Relaxed structures: WB

Biaxial strain was applied to WB in the (001) plane. Positive strain is tensile. The atoms and the rest of the lattice relaxed, so that the only stress is the imposed one.

WB (Cmcm), relaxed in N12 (VASP):
{"group": "Cmcm", "cell": {"a": 3.183, "b": 8.524, "c": 3.087}, "sites": [["B", "4c", 0, 0.439, 0.75], ["W", "4c", 0, 0.1463, 0.75]]}

WB (Cmcm), relaxed in r2SCAN+SOC (our DFT code):
{"group": "Cmcm", "cell": {"a": 3.162, "b": 8.45, "c": 3.094}, "sites": [["B", "4c", 0, 0.4385, 0.75], ["W", "4c", 0, 0.1445, 0.75]]}

WB (Cmcm), relaxed in HSE03 (our DFT code):
{"group": "Cmcm", "cell": {"a": 3.156, "b": 8.436, "c": 3.092}, "sites": [["B", "4c", 0, 0.4388, 0.75], ["W", "4c", 0, 0.1447, 0.75]]}

WB (Cmcm), -1.2% biaxial strain in the (001) plane, relaxed in r2SCAN (our DFT code):
{"group": "Cmcm", "cell": {"a": 3.124, "b": 8.349, "c": 3.13}, "sites": [["B", "4c", 0, 0.438, 0.25], ["W", "4c", 0, 0.1448, 0.25]]}

WB (Cmcm), -1.2% biaxial strain in the (001) plane, relaxed in PBEsol (our DFT code):
{"group": "Cmcm", "cell": {"a": 3.114, "b": 8.338, "c": 3.119}, "sites": [["B", "4c", 0, 0.438, 0.25], ["W", "4c", 0, 0.145, 0.25]]}

WB (Cmcm), -1.2% biaxial strain in the (001) plane, relaxed in N12 (VASP):
{"group": "Cmcm", "cell": {"a": 3.144, "b": 8.421, "c": 3.124}, "sites": [["B", "4c", 0, 0.4381, 0.75], ["W", "4c", 0, 0.1463, 0.75]]}

WB (Cmcm), -1.2% biaxial strain in the (001) plane, relaxed in HSE03 (our DFT code):
{"group": "Cmcm", "cell": {"a": 3.118, "b": 8.334, "c": 3.123}, "sites": [["B", "4c", 0, 0.4382, 0.25], ["W", "4c", 0, 0.1449, 0.25]]}

WB (Cmcm), -1.2% biaxial strain in the (001) plane, relaxed in HSE06 (our DFT code):
{"group": "Cmcm", "cell": {"a": 3.116, "b": 8.327, "c": 3.124}, "sites": [["B", "4c", 0, 0.4381, 0.25], ["W", "4c", 0, 0.1449, 0.25]]}

WB (Cmcm), +1.2% biaxial strain in the (001) plane, relaxed in r2SCAN (our DFT code):
{"group": "Cmcm", "cell": {"a": 3.199, "b": 8.552, "c": 3.067}, "sites": [["B", "4c", 0, 0.4391, 0.75], ["W", "4c", 0, 0.1446, 0.75]]}

WB (Cmcm), +1.2% biaxial strain in the (001) plane, relaxed in PBEsol (our DFT code):
{"group": "Cmcm", "cell": {"a": 3.189, "b": 8.541, "c": 3.053}, "sites": [["B", "4c", 0, 0.4391, 0.75], ["W", "4c", 0, 0.1446, 0.75]]}

WB (Cmcm), +1.2% biaxial strain in the (001) plane, relaxed in N12 (VASP):
{"group": "Cmcm", "cell": {"a": 3.221, "b": 8.626, "c": 3.052}, "sites": [["B", "4c", 0, 0.4398, 0.75], ["W", "4c", 0, 0.146, 0.75]]}

WB (Cmcm), +1.2% biaxial strain in the (001) plane, relaxed in HSE03 (our DFT code):
{"group": "Cmcm", "cell": {"a": 3.194, "b": 8.536, "c": 3.064}, "sites": [["B", "4c", 0, 0.4393, 0.75], ["W", "4c", 0, 0.1446, 0.75]]}

WB (Cmcm), +1.2% biaxial strain in the (001) plane, relaxed in HSE06 (our DFT code):
{"group": "Cmcm", "cell": {"a": 3.192, "b": 8.53, "c": 3.064}, "sites": [["B", "4c", 0, 0.4393, 0.75], ["W", "4c", 0, 0.1446, 0.75]]}

WB (Cmcm), +2.4% biaxial strain in the (001) plane, relaxed in r2SCAN (our DFT code):
{"group": "Cmcm", "cell": {"a": 3.237, "b": 8.653, "c": 3.035}, "sites": [["B", "4c", 0, 0.4397, 0.75], ["W", "4c", 0, 0.1441, 0.75]]}

WB (Cmcm), +2.4% biaxial strain in the (001) plane, relaxed in PBEsol (our DFT code):
{"group": "Cmcm", "cell": {"a": 3.227, "b": 8.642, "c": 3.022}, "sites": [["B", "4c", 0, 0.4396, 0.75], ["W", "4c", 0, 0.1441, 0.75]]}

WB (Cmcm), +2.4% biaxial strain in the (001) plane, relaxed in N12 (VASP):
{"group": "Cmcm", "cell": {"a": 3.259, "b": 8.728, "c": 3.019}, "sites": [["B", "4c", 0, 0.4404, 0.75], ["W", "4c", 0, 0.1454, 0.75]]}

WB (Cmcm), +2.4% biaxial strain in the (001) plane, relaxed in r2SCAN+SOC (our DFT code):
{"group": "Cmcm", "cell": {"a": 3.238, "b": 8.653, "c": 3.031}, "sites": [["B", "4c", 0, 0.4397, 0.75], ["W", "4c", 0, 0.1438, 0.75]]}

WB (Cmcm), +2.4% biaxial strain in the (001) plane, relaxed in HSE03 (our DFT code):
{"group": "Cmcm", "cell": {"a": 3.232, "b": 8.638, "c": 3.036}, "sites": [["B", "4c", 0, 0.4398, 0.75], ["W", "4c", 0, 0.1441, 0.75]]}

WB (Cmcm), +2.4% biaxial strain in the (001) plane, relaxed in HSE06 (our DFT code):
{"group": "Cmcm", "cell": {"a": 3.23, "b": 8.631, "c": 3.037}, "sites": [["B", "4c", 0, 0.4397, 0.75], ["W", "4c", 0, 0.1442, 0.75]]}

WB (Cmcm), +2.4% biaxial strain in the (001) plane, other dimensions held, relaxed in r2SCAN (our DFT code):
{"group": "Cmcm", "cell": {"a": 3.237, "b": 8.653, "c": 3.098}, "sites": [["B", "4c", 0, 0.4393, 0.75], ["W", "4c", 0, 0.1441, 0.75]]}

WB (Cmcm), +2.4% biaxial strain in the (001) plane, other dimensions held, relaxed in PBEsol (our DFT code):
{"group": "Cmcm", "cell": {"a": 3.227, "b": 8.642, "c": 3.087}, "sites": [["B", "4c", 0, 0.4393, 0.75], ["W", "4c", 0, 0.1441, 0.75]]}

WB (Cmcm), +2.4% biaxial strain in the (001) plane, other dimensions held, relaxed in N12 (VASP):
{"group": "Cmcm", "cell": {"a": 3.259, "b": 8.728, "c": 3.087}, "sites": [["B", "4c", 0, 0.4395, 0.75], ["W", "4c", 0, 0.1456, 0.75]]}

WB (Cmcm), +2.4% biaxial strain in the (001) plane, other dimensions held, relaxed in HSE03 (our DFT code):
{"group": "Cmcm", "cell": {"a": 3.232, "b": 8.638, "c": 3.092}, "sites": [["B", "4c", 0, 0.4396, 0.75], ["W", "4c", 0, 0.1441, 0.75]]}

WB (Cmcm), +2.4% biaxial strain in the (001) plane, other dimensions held, relaxed in HSE06 (our DFT code):
{"group": "Cmcm", "cell": {"a": 3.23, "b": 8.631, "c": 3.092}, "sites": [["B", "4c", 0, 0.4395, 0.75], ["W", "4c", 0, 0.1441, 0.75]]}
